Relaxed structures: Te

In pure Te, one Te atom in 32 (site 2 of 4) was replaced by Sb or Bi. All runs used one cell of 32 atoms, in which the atoms and the lattice relaxed.

Te (P212121), relaxed in r2SCAN:
{"group": "P2_12_12_1", "cell": {"a": 7.589, "b": 8.581, "c": 9.659}, "sites": [["Te", "4a", 0.0109, 0.9179, 0.6475], ["Te", "4a", 0.0542, 0.7427, 0.2006], ["Te", "4a", 0.165, 0.9971, 0.0432], ["Te", "4a", 0.2082, 0.4837, 0.0808]]}

Te (P212121), relaxed in r2SCAN+D3(BJ):
{"group": "P2_12_12_1", "cell": {"a": 7.5, "b": 8.399, "c": 9.351}, "sites": [["Te", "4a", 0.0089, 0.9131, 0.6552], ["Te", "4a", 0.0465, 0.7391, 0.208], ["Te", "4a", 0.1659, 0.9964, 0.0427], ["Te", "4a", 0.2136, 0.4785, 0.0814]]}

Sb substituting for Te (site 2 of 4) in Te (P212121), 1 in 32, relaxed in r2SCAN:
32
Lattice="-7.6369 8.6207 -0.0787 -7.4786 -8.4865 0.0108 7.603 -0.1188 9.6346" pbc="T T T"
Te -6.293 0.04 0.397
Te -13.857 0.095 0.355
Te -6.096 4.167 0.606
Te -5.968 -4.33 0.744
Te -3.823 0.733 1.402
Te -11.411 0.852 1.384
Te -7.243 6.4 1.848
Te -7.143 -2.137 1.941
Te -0.333 2.057 2.844
Te -7.974 2.153 2.8
Te -3.648 4.924 3.338
Te -3.693 -3.517 3.456
Te -1.521 -0.16 4.004
Te -9.112 -0.074 3.983
Te -1.228 -4.269 4.375
Te -1.205 4.235 4.387
Te 2.577 -0.056 5.243
Te -4.967 0.035 5.211
Te -5.323 4.405 5.539
Te -5.405 -4.216 5.742
Te 0.1 -0.757 6.236
Te -7.448 -0.682 6.181
Te 3.418 2.107 6.814
Te -4.132 2.225 6.76
Te -3.415 6.481 7.533
Te -3.356 -2.06 7.661
Sb -0.093 3.34 8.046
Te -0.068 -4.991 8.204
Te 5.421 0.061 8.814
Te -2.126 0.166 8.821
Te -2.47 4.35 9.093
Te -2.523 -4.225 9.215

Sb substituting for Te (site 2 of 4) in Te (P212121), 1 in 32, relaxed in PBEsol:
32
Lattice="-7.2786 8.2884 -0.0743 -7.1419 -8.1716 0.0421 7.2324 -0.1256 9.1988" pbc="T T T"
Te -5.996 0.005 0.436
Te -13.208 0.088 0.385
Te -5.711 3.874 0.626
Te -5.533 -4.3 0.828
Te -10.772 0.948 1.474
Te -3.548 0.854 1.496
Te -7.074 6.046 1.956
Te -6.984 -2.182 2.085
Te -0.165 1.886 2.503
Te -7.426 1.963 2.479
Te -3.581 4.9 3.084
Te -3.645 -3.23 3.164
Te -8.841 -0.188 3.748
Te -1.602 -0.274 3.755
Te -1.188 -4.126 4.149
Te -1.169 4.053 4.182
Te 2.456 -0.051 5.016
Te -4.739 0.006 5.03
Te -5.234 4.35 5.347
Te -5.282 -3.994 5.549
Te -7.222 -0.818 6.033
Te -0.02 -0.856 6.076
Te -3.684 -6.055 6.741
Te -3.775 2.25 6.67
Te 3.823 -1.964 7.1
Te -3.432 -1.931 7.142
Sb -0.068 2.984 7.61
Te 0.031 -4.935 7.748
Te 5.287 0.162 8.384
Te -1.927 0.266 8.352
Te -2.365 4.205 8.694
Te -2.416 -4.074 8.822

Sb substituting for Te (site 2 of 4) in Te (P212121), 1 in 32, relaxed in r2SCAN+D3(BJ):
32
Lattice="-7.545 8.4482 -0.0674 -7.3751 -8.3045 0.0268 7.4886 -0.1268 9.3459" pbc="T T T"
Te -6.202 0.04 0.398
Te -13.661 0.118 0.364
Te -5.998 4.044 0.594
Te -5.838 -4.277 0.746
Te -11.228 0.89 1.425
Te -3.758 0.772 1.452
Te -7.203 6.251 1.865
Te -7.101 -2.119 1.966
Te -0.282 1.987 2.698
Te -7.81 2.085 2.667
Te -3.625 4.87 3.182
Te -3.667 -3.399 3.279
Te -1.553 -0.195 3.889
Te -9.044 -0.103 3.879
Te -1.221 -4.184 4.247
Te -1.208 4.146 4.271
Te 2.529 -0.066 5.077
Te -4.926 0.028 5.071
Te -5.312 4.35 5.377
Te -5.379 -4.1 5.583
Te 0.073 -0.789 6.122
Te -7.388 -0.704 6.089
Te -4.035 2.212 6.64
Te -3.946 -6.221 6.702
Te 4.09 -2.074 7.337
Te -3.398 -2 7.37
Sb -0.123 3.193 7.761
Te -0.051 -4.923 7.904
Te 5.369 0.097 8.568
Te -2.068 0.206 8.551
Te -2.455 4.27 8.853
Te -2.487 -4.134 8.957

Bi substituting for Te (site 2 of 4) in Te (P212121), 1 in 32, relaxed in r2SCAN:
32
Lattice="-7.6629 8.6226 -0.0806 -7.4769 -8.4625 0.0353 7.6002 -0.1468 9.6317" pbc="T T T"
Te -6.303 0.047 0.413
Te -13.884 0.126 0.376
Te -6.079 4.167 0.63
Te -5.992 -4.319 0.756
Te -3.83 0.748 1.411
Te -11.437 0.873 1.413
Te -7.259 6.392 1.831
Te -7.151 -2.127 1.961
Te -0.344 2.047 2.847
Te -7.983 2.153 2.816
Te -3.667 -3.511 3.436
Te -3.653 4.893 3.36
Te -1.542 -0.16 4.01
Te -9.137 -0.064 4.006
Te -1.22 -4.267 4.381
Te -1.202 4.226 4.404
Te 2.57 -0.064 5.234
Te -4.992 0.031 5.243
Te -5.333 4.39 5.555
Te -5.386 -4.19 5.748
Te -7.482 -0.665 6.212
Te 0.089 -0.735 6.239
Te 3.42 2.099 6.818
Te -4.144 2.222 6.805
Te -3.456 6.464 7.536
Te -3.402 -2.055 7.653
Bi -0.098 3.219 7.977
Te -0.097 -4.979 8.212
Te 5.406 0.052 8.818
Te -2.155 0.161 8.853
Te -2.519 4.339 9.089
Te -2.558 -4.216 9.221

Bi substituting for Te (site 2 of 4) in Te (P212121), 1 in 32, relaxed in PBEsol:
32
Lattice="-7.2909 8.2705 -0.0762 -7.1799 -8.1753 0.0585 7.2477 -0.1254 9.192" pbc="T T T"
Te -6.02 -0.011 0.439
Te -13.28 0.07 0.392
Te -5.705 3.87 0.66
Te -5.591 -4.32 0.831
Te -3.572 0.85 1.501
Te -10.845 0.92 1.499
Te -7.088 6.043 1.948
Te -7.007 -2.186 2.086
Te -0.182 1.89 2.517
Te -7.447 1.96 2.501
Te -3.621 -3.246 3.111
Te -3.567 4.874 3.105
Te -1.619 -0.266 3.772
Te -8.873 -0.189 3.765
Te -1.184 -4.115 4.162
Te -1.15 4.059 4.204
Te 2.472 -0.064 4.991
Te -4.774 -0.006 5.036
Te -5.238 4.328 5.356
Te -5.248 -3.982 5.501
Te -7.26 -0.826 6.047
Te -0.008 -0.816 6.078
Te -3.702 -6.071 6.733
Te -3.797 2.225 6.699
Te -3.48 -1.951 7.125
Te 3.829 -1.981 7.116
Bi -0.049 2.891 7.545
Te -0.01 -4.926 7.747
Te -1.978 0.233 8.396
Te 5.286 0.16 8.389
Te -2.395 4.185 8.706
Te -2.465 -4.085 8.828

Bi substituting for Te (site 2 of 4) in Te (P212121), 1 in 32, relaxed in r2SCAN+D3(BJ):
32
Lattice="-7.5684 8.4476 -0.0664 -7.3875 -8.2932 0.0439 7.4942 -0.1416 9.3436" pbc="T T T"
Te -6.217 0.038 0.411
Te -13.705 0.136 0.379
Te -5.982 4.051 0.622
Te -5.872 -4.272 0.753
Te -11.271 0.894 1.449
Te -3.775 0.785 1.461
Te -7.218 6.248 1.849
Te -7.116 -2.116 1.982
Te -0.298 1.984 2.705
Te -7.826 2.087 2.687
Te -3.641 -3.4 3.249
Te -3.629 4.844 3.207
Te -1.576 -0.19 3.895
Te -9.071 -0.092 3.899
Te -1.215 -4.179 4.254
Te -1.205 4.146 4.291
Te 2.529 -0.07 5.066
Te -4.954 0.024 5.094
Te -5.325 4.339 5.397
Te -5.351 -4.083 5.57
Te 0.07 -0.762 6.122
Te -7.422 -0.692 6.114
Te -3.943 -6.218 6.717
Te -4.049 2.207 6.681
Te 4.079 -2.086 7.346
Te -3.446 -2.005 7.354
Bi -0.118 3.081 7.701
Te -0.079 -4.913 7.91
Te 5.36 0.092 8.575
Te -2.105 0.194 8.584
Te -2.495 4.259 8.854
Te -2.523 -4.127 8.96
